Relaxed structures: TiCu2Al

Biaxial strain was applied to TiCu2Al in the (111) plane. Positive strain is tensile. The atoms and the rest of the lattice relaxed, so that the only stress is the imposed one.

TiCu2Al (Fm-3m), -2.4% biaxial strain in the (111) plane, relaxed in r2SCAN (VASP):
{"group": "R-3m", "cell": {"a": 4.129, "c": 10.511}, "sites": [["Al", "3b", 0, 0, 0.5], ["Cu", "6c", 0, 0, 0.2478], ["Ti", "3a", 0, 0, 0]]}

TiCu2Al (Fm-3m), -2.4% biaxial strain in the (111) plane, relaxed in PBEsol (GPAW):
{"group": "R-3m", "cell": {"a": 4.119, "c": 10.485}, "sites": [["Al", "3b", 0, 0, 0.5], ["Cu", "6c", 0, 0, 0.2479], ["Ti", "3a", 0, 0, 0]]}

TiCu2Al (Fm-3m), -1.2% biaxial strain in the (111) plane, relaxed in r2SCAN (VASP):
{"group": "R-3m", "cell": {"a": 4.18, "c": 10.431}, "sites": [["Al", "3b", 0, 0, 0.5], ["Cu", "6c", 0, 0, 0.249], ["Ti", "3a", 0, 0, 0]]}

TiCu2Al (Fm-3m), -1.2% biaxial strain in the (111) plane, relaxed in PBEsol (GPAW):
{"group": "R-3m", "cell": {"a": 4.169, "c": 10.405}, "sites": [["Al", "3b", 0, 0, 0.5], ["Cu", "6c", 0, 0, 0.2491], ["Ti", "3a", 0, 0, 0]]}

TiCu2Al (Fm-3m), +1.2% biaxial strain in the (111) plane, relaxed in r2SCAN (VASP):
{"group": "R-3m", "cell": {"a": 4.281, "c": 10.305}, "sites": [["Al", "3b", 0, 0, 0.5], ["Cu", "6c", 0, 0, 0.2508], ["Ti", "3a", 0, 0, 0]]}

TiCu2Al (Fm-3m), +1.2% biaxial strain in the (111) plane, relaxed in PBEsol (GPAW):
{"group": "R-3m", "cell": {"a": 4.27, "c": 10.278}, "sites": [["Al", "3b", 0, 0, 0.5], ["Cu", "6c", 0, 0, 0.2508], ["Ti", "3a", 0, 0, 0]]}

TiCu2Al (Fm-3m), +2.4% biaxial strain in the (111) plane, relaxed in r2SCAN (VASP):
{"group": "R-3m", "cell": {"a": 4.332, "c": 10.255}, "sites": [["Al", "3b", 0, 0, 0.5], ["Cu", "6c", 0, 0, 0.2515], ["Ti", "3a", 0, 0, 0]]}

TiCu2Al (Fm-3m), +2.4% biaxial strain in the (111) plane, relaxed in PBEsol (GPAW):
{"group": "R-3m", "cell": {"a": 4.321, "c": 10.228}, "sites": [["Al", "3b", 0, 0, 0.5], ["Cu", "6c", 0, 0, 0.2514], ["Ti", "3a", 0, 0, 0]]}

TiCu2Al (Fm-3m), +2.4% biaxial strain in the (111) plane, other dimensions held, relaxed in r2SCAN (VASP):
{"group": "R-3m", "cell": {"a": 4.332, "c": 10.363}, "sites": [["Al", "3b", 0, 0, 0.5], ["Cu", "6c", 0, 0, 0.2512], ["Ti", "3a", 0, 0, 0]]}

TiCu2Al (Fm-3m), +2.4% biaxial strain in the (111) plane, other dimensions held, relaxed in PBEsol (GPAW):
{"group": "R-3m", "cell": {"a": 4.321, "c": 10.336}, "sites": [["Al", "3b", 0, 0, 0.5], ["Cu", "6c", 0, 0, 0.2511], ["Ti", "3a", 0, 0, 0]]}
